MnSnAs2O8 (C2/c)

The starting structure is that of PbTiP2O8 (C2/c), with Ti replaced by Mn, P replaced by As, and Pb replaced by Sn.

VASP relaxed the atoms and the lattice in PBE+U, with PBE PAW potentials (O, Mn_pv, As, Sn_d), a 520 eV cutoff, Gaussian smearing of 0.05 eV, U = 3.9 eV on Mn d and 5×5×3 k-points along the computed cell's own vectors. r2SCAN was run once at that geometry, with no U, from the same starting spins. The spins are collinear and spin–orbit coupling is left out, so no moment has an orbital part. An atom's moment is the part within a sphere round it, so the atoms' moments needn't add up to the cell's. In a test, such moments on V to Ni lay typically 0.2 to 0.4 μB from measured ordered moments. In a test, a search of spin orders like the one below ended with antiparallel spins for three in four known antiferromagnets, and with parallel ones for seven in eight ferromagnets.

Computing times, on virtual CPUs of a shared server
Method | k-points | Work | Runs | Total CPU time
PBE+U (VASP) | 5×5×3 | 1 cell of 24 atoms, relaxed | 4 | 3.5 h
r2SCAN (VASP) | 5×5×3 | 1 cell of 24 atoms, fixed geometry | 1 | 1.9 h
A total includes any relaxation, mostly from another method's geometry, and further runs for band edges, spin states, other properties or references, whose cells and meshes can differ.

The PBE+U formation energy is against the pure elements, each relaxed by the same method but with no U on Mn. It includes the fitted corrections of Wang et al. (2021) that the Materials Project uses: −0.687 eV for each O and −1.668 eV for each Mn. In a test on known compounds, such values lay typically 0.05 eV per atom from measured enthalpies, and over 0.18 in one case of ten. It doesn't show whether the crystal is stable against other compounds.

The crystal is monoclinic (C2/c). Its 24-atom cell in JSON:
{"lattice_angstrom": [[8.3265, -2.7071, 0.0425], [8.3265, 2.7071, 0.0425], [-3.5681, 0.0, 7.5708]], "species": ["O", "O", "O", "O", "O", "O", "O", "O", "O", "O", "O", "O", "O", "O", "O", "O", "Mn", "Mn", "As", "As", "As", "As", "Sn", "Sn"], "fractional": [[0.6407, 0.6957, 0.4292], [0.3043, 0.3593, 0.0708], [0.3593, 0.3043, 0.5708], [0.6957, 0.6407, 0.9292], [0.3564, 0.7377, 0.1187], [0.2623, 0.6436, 0.3813], [0.6436, 0.2623, 0.8813], [0.7377, 0.3564, 0.6187], [0.1087, 0.1854, 0.3756], [0.8146, 0.8913, 0.1244], [0.8913, 0.8146, 0.6244], [0.1854, 0.1087, 0.8756], [0.4567, 0.0163, 0.2117], [0.9837, 0.5433, 0.2883], [0.5433, 0.9837, 0.7883], [0.0163, 0.4567, 0.7117], [0.0, 0.5, 0.5], [0.5, 0.0, 0.0], [0.3889, 0.9132, 0.273], [0.0868, 0.6111, 0.227], [0.6111, 0.0868, 0.727], [0.9132, 0.3889, 0.773], [0.3717, 0.6283, 0.75], [0.6283, 0.3717, 0.25]]}

Spin moments in μB, in the same order of atoms:
PBE+U: −0.03 −0.03 −0.03 −0.03 −0.02 −0.02 −0.02 −0.02 −0.05 −0.05 −0.05 −0.05 0.00 0.00 0.00 0.00 3.13 3.13 0.01 0.01 0.01 0.01 0.00 0.00
r2SCAN: 0.00 0.00 0.00 0.00 0.00 0.00 0.00 0.00 −0.02 −0.02 −0.02 −0.02 0.03 0.03 0.03 0.03 2.87 2.87 0.02 0.02 0.02 0.02 0.00 0.00

Property | Method and value
Net spin moment of the 24-atom cell | PBE+U gives 6.00 μB, r2SCAN gives 5.99 μB
Formation energy | PBE+U gives −1.677 eV/atom
Volume | PBE+U gives 14.26 Å³ per atom

In PBE+U the state given has parallel spins, and a gap at the computed k-points. Its spins started with sizes of 5 μB on Mn. The crystal was first relaxed from a start with parallel spins, and one other pattern of signs was then tried at that geometry. The first state is the one given. The other had antiparallel spins that cancel, and lay within 1 meV per atom of Mn of it, above or below. So small a difference leaves the true order open. The relaxation kept the symmetry of the atoms and their starting spins. Any distortions of under 0.02 Å were then averaged out.